Sr2CrAsO6 (Fm-3m)

The starting structure is that of Sr2MnSbO6 (I4mm), with Mn replaced by Cr, and Sb replaced by As.

Method
VASP relaxed the atoms and the lattice in PBE+U, with PBE PAW potentials (O, Cr_pv, As, Sr_sv), a 520 eV cutoff, Gaussian smearing of 0.05 eV, U = 3.7 eV on Cr d and 4×4×3 k-points along the computed cell's own vectors. r2SCAN was run once at that geometry, with no U, from the same starting spins. Its potential for Cr has the 3p shell in the core. The spins are collinear and spin–orbit coupling is left out, so no moment has an orbital part. An atom's moment is the part within a sphere round it, so the atoms' moments needn't add up to the cell's. In a test, such moments on V to Ni lay typically 0.2 to 0.4 μB from measured ordered moments. In a test, a search of spin orders like the one below ended with antiparallel spins for three in four known antiferromagnets, and with parallel ones for seven in eight ferromagnets.

Computing times, on virtual CPUs of a shared server
Method | k-points | Work | Runs | Total CPU time
PBE+U (VASP) | 4×4×3 | 1 cell of 20 atoms, relaxed | 7 | 79 min
r2SCAN (VASP) | 4×4×3 | 1 cell of 20 atoms, fixed geometry | 1 | 23 min
A total includes any relaxation, mostly from another method's geometry, and further runs for band edges, spin states, other properties or references, whose cells and meshes can differ.

The PBE+U formation energy is against the pure elements, each relaxed by the same method but with no U on Cr. It includes the fitted corrections of Wang et al. (2021) that the Materials Project uses: −0.687 eV for each O and −1.999 eV for each Cr. In a test on known compounds, such values lay typically 0.05 eV per atom from measured enthalpies, and over 0.18 in one case of ten. It doesn't show whether the crystal is stable against other compounds.

Structure
The crystal is cubic (Fm-3m). Its 20-atom cell in JSON:
{"lattice_angstrom": [[-2.7465, 2.7465, -3.8841], [2.7465, -2.7465, -3.8841], [-5.4929, -5.4929, 0.0]], "species": ["O", "O", "O", "O", "O", "O", "O", "O", "O", "O", "O", "O", "Cr", "Cr", "As", "As", "Sr", "Sr", "Sr", "Sr"], "fractional": [[0.5017, 0.5017, 0.0], [0.9815, 0.5017, 0.0], [0.2416, 0.2416, 0.7399], [0.5017, 0.9815, 0.0], [0.9815, 0.9815, 0.0], [0.7416, 0.7416, 0.7601], [0.0017, 0.0017, 0.5], [0.4815, 0.0017, 0.5], [0.7416, 0.7416, 0.2399], [0.0017, 0.4815, 0.5], [0.4815, 0.4815, 0.5], [0.2416, 0.2416, 0.2601], [0.2416, 0.2416, 0.0], [0.7416, 0.7416, 0.5], [0.7416, 0.7416, 0.0], [0.2416, 0.2416, 0.5], [0.7416, 0.2416, 0.75], [0.2416, 0.7416, 0.75], [0.2416, 0.7416, 0.25], [0.7416, 0.2416, 0.25]]}

Spin moments in μB, in the same order of atoms:
PBE+U: 0.02 0.02 0.02 0.02 0.02 −0.02 −0.02 −0.02 −0.02 −0.02 −0.02 0.02 2.85 −2.85 −0.01 0.01 0.00 0.00 0.00 0.00
r2SCAN: 0.02 0.02 0.03 0.02 0.02 −0.03 −0.02 −0.02 −0.03 −0.02 −0.02 0.03 2.78 −2.78 0.00 0.00 0.00 0.00 0.00 0.00

Results
Property | Method and value
Net spin moment of the 20-atom cell | PBE+U gives 0.00 μB, r2SCAN gives 0.00 μB
Formation energy | PBE+U gives −2.566 eV/atom
Volume | PBE+U gives 11.72 Å³ per atom

In PBE+U the state given has antiparallel spins that cancel, and a gap at the computed k-points. Its spins started with sizes of 4 μB on Cr. The cell was doubled to hold this order. The crystal was first relaxed from a start with parallel spins, and two other patterns of signs were then tried at that geometry. The lower lay 8 meV per atom of Cr below the first state, so it was relaxed in its turn and is the one given. The first had parallel spins, with a net moment of 6.00 μB for this cell. So small a difference leaves the true order open. The relaxation kept the symmetry of the atoms and their starting spins. Any distortions of under 0.02 Å were then averaged out. The crystal started in the space group I4mm and ended in Fm-3m. That change may belong to this one state at 0 K, and need not be seen in a sample.